Monoclinic Pb6CdZnSe8 from first principles

The starting structure is that of Pb3CdSe4 (R-3m), with 1/2 of the Cd replaced by Zn in one ordered arrangement.

We optimised the atoms and lattice with plane-wave PBE in GPAW, keeping the symmetry. We then ran the hybrid HSE06@PBE (GPAW) on the result. For comparison we relaxed it with the machine-learned potential PET-OMAD-S.

Computing times, on virtual CPUs of a shared server
Method | k-points | One run
PBE (GPAW) | 3×6×2 | 3.6 min on 8 CPUs
GLLB-SC (GPAW) | 3×6×2 | 5.2 min on 2 CPUs
HSE06@PBE (GPAW) | 2×3×1 | 2.3 min on 4 CPUs
PET-OMAD-S | n/a | under 1 s on 1 CPU
One run is the wall time to compute the 16-atom cell from scratch, at fixed geometry with those k-points, plus any analysis of its bands, orbitals and charges, which differs between methods.

A machine-learned potential finds that this structure, once disturbed, distorts and gains at least 18 meV per atom. Spin-orbit coupling is left out of the properties listed below, though the crystal holds Pb.

{"space_group": "P2/m (No. 10)", "abc_angstrom": [7.336, 4.349, 14.289], "angles": [90, 101.36, 90], "sites": [["Zn", "1e", 0.5, 0.5, 0], ["Se", "2m", 0.1166, 0, 0.3703], ["Se", "2m", 0.3537, 0, 0.1097], ["Se", "2n", 0.613, 0.5, 0.3681], ["Se", "2n", 0.8245, 0.5, 0.0995], ["Cd", "1a", 0, 0, 0], ["Pb", "2m", 0.7407, 0, 0.2382], ["Pb", "1g", 0.5, 0, 0.5], ["Pb", "2n", 0.2455, 0.5, 0.2381], ["Pb", "1f", 0, 0.5, 0.5]]}

Property | PBE | HSE06@PBE | PET-OMAD-S
Band gap (eV) | 0.44 | 0.81 | n/a
Formation energy (eV/atom) | −0.511 | n/a | −0.494
Volume per atom (Å³) | 27.94 | n/a | 26.19
Bulk modulus (GPa) | n/a | n/a | 53

In PBE the gap is direct; the valence edge is mainly Se p and Pb s; the conduction edge is mainly Pb p and Se s. GLLB-SC in the program GPAW disagrees on the band gap, giving 1.11 eV. The tight-binding model GFN1-xTB disagrees on the bulk modulus, giving 72 GPa.

At 0 K, PET-OMAD-S finds no imaginary vibration in a supercell of 32 atoms.